Magnetic moments of RbNa7Ni2O6 (C2/m)

The starting structure is that of RbNa7Co2O6 (C2/m), with Co replaced by Ni.

VASP relaxed the atoms and the lattice in PBE+U, with PBE PAW potentials (O, Na_pv, Ni_pv, Rb_sv), a 520 eV cutoff, Gaussian smearing of 0.05 eV, U = 6.2 eV on Ni d and 6×6×2 k-points along the computed cell's own vectors. r2SCAN was run once at that geometry, with no U, from the same starting spins. The spins are collinear and spin–orbit coupling is left out, so no moment has an orbital part. An atom's moment is the part within a sphere round it, so the atoms' moments needn't add up to the cell's. In a test, such moments on V to Ni lay typically 0.2 to 0.4 μB from measured ordered moments. In a test, a search of spin orders like the one below ended with antiparallel spins for three in four known antiferromagnets, and with parallel ones for seven in eight ferromagnets.

Computing times, on virtual CPUs of a shared Intel Xeon server
Method | k-points | Work | Runs | Total CPU time
PBE+U (VASP) | 6×6×2 | 1 cell of 16 atoms, relaxed | 6 | 2.4 h
r2SCAN (VASP) | 6×6×2 | 1 cell of 16 atoms, fixed geometry | 1 | 60 min
A total includes any relaxation, mostly from another method's geometry, and further runs for band edges, spin states, other properties or references, whose cells and meshes can differ.

The PBE+U formation energy is against the pure elements, each relaxed by the same method but with no U on Ni. It includes the fitted corrections of Wang et al. (2021) that the Materials Project uses: −0.687 eV for each O and −2.541 eV for each Ni. In a test on known compounds, such values lay typically 0.05 eV per atom from measured enthalpies, and over 0.18 in one case of ten. It doesn't show whether the crystal is stable against other compounds.

The crystal is monoclinic (C2/m). Its 16-atom cell in fractional coordinates:
a, b, c = 5.89, 5.89, 10.802 Å; α, β, γ = 91.24°, 91.24°, 43.61°
O 0.4158 0.4158 0.7667
O 0.3236 0.3236 0.104
O 0.6764 0.6764 0.896
O 0.3208 0.3208 0.3938
O 0.5842 0.5842 0.2333
O 0.6792 0.6792 0.6062
Na 0.1479 0.1479 0.2259
Na 0.2722 0.2722 0.6013
Na 0.7626 0.7626 0.0952
Na 0.7278 0.7278 0.3987
Na 0.8521 0.8521 0.7741
Na 0.2374 0.2374 0.9048
Na 0.5 0.5 0
Ni 0.4152 0.4152 0.2528
Ni 0.5848 0.5848 0.7472
Rb 0 0 0.5

Spin moments in μB, in the same order of atoms:
PBE+U: −0.09 0.11 −0.11 0.10 0.09 −0.10 0.00 0.00 0.00 0.00 0.00 0.00 0.00 1.63 −1.63 0.00
r2SCAN: −0.15 0.18 −0.18 0.16 0.15 −0.16 0.00 0.00 0.00 0.00 0.00 0.00 0.00 1.47 −1.47 0.00

Net spin moment of the 16-atom cell: PBE+U gives 0.00 μB, r2SCAN gives 0.00 μB
Formation energy: PBE+U gives −1.372 eV/atom
Volume: PBE+U gives 16.15 Å³ per atom

In PBE+U the state given has antiparallel spins that cancel, and a gap at the computed k-points. Its spins started with sizes of 3 μB on Ni. The crystal was first relaxed from a start with parallel spins, and one other pattern of signs was then tried at that geometry. That lay 2 meV per atom of Ni below the first state, so it was relaxed in its turn and is the one given. The first had parallel spins, with a net moment of 4.00 μB for this cell. So small a difference leaves the true order open. The relaxation kept the symmetry of the atoms and their starting spins. Any distortions of under 0.02 Å were then averaged out.